Relaxed structures: Co

Films of Co with (0001) faces were cut to different thicknesses. Each has the bulk's composition, and bare surfaces. The in-plane lattice was held at the bulk's, and all atoms relaxed.

The (0001) surface of Co (P63/mmc), 4.0 Å film, spin-polarized, relaxed in PBE (VASP):
2
Lattice="2.4885 0 0 -1.2442 2.1551 0 0 0 15.0199" pbc="T T F"
Co 0 0 6.554
Co 1.244 0.718 8.466
